Relaxed structures: Na2CuSbS4

Biaxial strain was applied to Na2CuSbS4 in the (001) plane. Positive strain is tensile. Indices refer to the conventional cell of the ordered crystal (Amm2). The atoms and the rest of the lattice relaxed, so that the only stress is the imposed one.

Na2CuSbS4 (Amm2), relaxed in PBEsol (GPAW):
{"group": "Amm2", "cell": {"a": 4.248, "b": 7.667, "c": 12.178}, "sites": [["Cu", "2b", 0.5, 0, 0.0124], ["Na", "4d", 0, 0.223, 0.2519], ["S", "2a", 0, 0, 0.0813], ["S", "2a", 0, 0, 0.609], ["S", "4e", 0.5, 0.2458, 0.8943], ["Sb", "2b", 0.5, 0, 0.5049]]}

Na2CuSbS4 (Amm2), -3% biaxial strain in the (001) plane, relaxed in r2SCAN (VASP):
{"group": "Amm2", "cell": {"a": 4.126, "b": 7.544, "c": 12.64}, "sites": [["Cu", "2b", 0.5, 0, 0.0184], ["Na", "4d", 0, 0.2263, 0.2506], ["S", "2a", 0, 0, 0.0893], ["S", "2a", 0, 0, 0.6052], ["S", "4e", 0.5, 0.2428, 0.8935], ["Sb", "2b", 0.5, 0, 0.4987]]}

Na2CuSbS4 (Amm2), -3% biaxial strain in the (001) plane, relaxed in PBEsol (GPAW):
{"group": "Amm2", "cell": {"a": 4.119, "b": 7.438, "c": 12.706}, "sites": [["Cu", "2b", 0.5, 0, 0.0163], ["Na", "4d", 0, 0.2264, 0.2518], ["S", "2a", 0, 0, 0.0888], ["S", "2a", 0, 0, 0.6046], ["S", "4e", 0.5, 0.2377, 0.8941], ["Sb", "2b", 0.5, 0, 0.4986]]}

Na2CuSbS4 (Amm2), -1.5% biaxial strain in the (001) plane, relaxed in r2SCAN (VASP):
{"group": "Amm2", "cell": {"a": 4.19, "b": 7.661, "c": 12.385}, "sites": [["Cu", "2b", 0.5, 0, 0.0173], ["Na", "4d", 0, 0.2253, 0.2507], ["S", "2a", 0, 0, 0.0863], ["S", "2a", 0, 0, 0.6069], ["S", "4e", 0.5, 0.2461, 0.8936], ["Sb", "2b", 0.5, 0, 0.5009]]}

Na2CuSbS4 (Amm2), -1.5% biaxial strain in the (001) plane, relaxed in PBEsol (GPAW):
{"group": "Amm2", "cell": {"a": 4.183, "b": 7.553, "c": 12.447}, "sites": [["Cu", "2b", 0.5, 0, 0.0149], ["Na", "4d", 0, 0.2247, 0.2518], ["S", "2a", 0, 0, 0.0852], ["S", "2a", 0, 0, 0.6066], ["S", "4e", 0.5, 0.2416, 0.8943], ["Sb", "2b", 0.5, 0, 0.5013]]}

Na2CuSbS4 (Amm2), +1.5% biaxial strain in the (001) plane, relaxed in r2SCAN (VASP):
{"group": "Amm2", "cell": {"a": 4.318, "b": 7.894, "c": 11.873}, "sites": [["Cu", "2b", 0.5, 0, 0.0119], ["Na", "4d", 0, 0.2219, 0.2508], ["S", "2a", 0, 0, 0.0791], ["S", "2a", 0, 0, 0.6118], ["S", "4e", 0.5, 0.2461, 0.3939], ["Sb", "2b", 0.5, 0, 0.5078]]}

Na2CuSbS4 (Amm2), +1.5% biaxial strain in the (001) plane, relaxed in PBEsol (GPAW):
{"group": "Amm2", "cell": {"a": 4.31, "b": 7.783, "c": 11.908}, "sites": [["Cu", "2b", 0.5, 0, 0.0093], ["Na", "4d", 0, 0.2216, 0.2522], ["S", "2a", 0, 0, 0.0774], ["S", "2a", 0, 0, 0.6113], ["S", "4e", 0.5, 0.25, 0.8944], ["Sb", "2b", 0.5, 0, 0.5088]]}

Na2CuSbS4 (Amm2), +3% biaxial strain in the (001) plane, relaxed in r2SCAN (VASP):
{"group": "Amm2", "cell": {"a": 4.382, "b": 8.011, "c": 11.581}, "sites": [["Cu", "2b", 0.5, 0, 0.0091], ["Na", "4d", 0, 0.2221, 0.2515], ["S", "2a", 0, 0, 0.0756], ["S", "2a", 0, 0, 0.6135], ["S", "4e", 0.5, 0.243, 0.3938], ["Sb", "2b", 0.5, 0, 0.5113]]}

Na2CuSbS4 (Amm2), +3% biaxial strain in the (001) plane, relaxed in PBEsol (GPAW):
{"group": "Amm2", "cell": {"a": 4.374, "b": 7.898, "c": 11.612}, "sites": [["Cu", "2b", 0.5, 0, 0.0059], ["Na", "4d", 0, 0.2204, 0.2526], ["S", "2a", 0, 0, 0.073], ["S", "2a", 0, 0, 0.6137], ["S", "4e", 0.5, 0.2461, 0.3945], ["Sb", "2b", 0.5, 0, 0.5133]]}

Na2CuSbS4 (Amm2), +3% biaxial strain in the (001) plane, other dimensions held, relaxed in r2SCAN (VASP):
{"group": "Amm2", "cell": {"a": 4.382, "b": 8.011, "c": 12.131}, "sites": [["Cu", "2b", 0.5, 0, 0.013], ["Na", "4d", 0, 0.2235, 0.2504], ["S", "2a", 0, 0, 0.079], ["S", "2a", 0, 0, 0.6082], ["S", "4e", 0.5, 0.244, 0.3958], ["Sb", "2b", 0.5, 0, 0.5074]]}

Na2CuSbS4 (Amm2), +3% biaxial strain in the (001) plane, other dimensions held, relaxed in PBEsol (GPAW):
{"group": "Amm2", "cell": {"a": 4.374, "b": 7.898, "c": 12.183}, "sites": [["Cu", "2b", 0.5, 0, 0.0097], ["Na", "4d", 0, 0.2239, 0.2515], ["S", "2a", 0, 0, 0.077], ["S", "2a", 0, 0, 0.6077], ["S", "4e", 0.5, 0.2484, 0.3969], ["Sb", "2b", 0.5, 0, 0.5088]]}
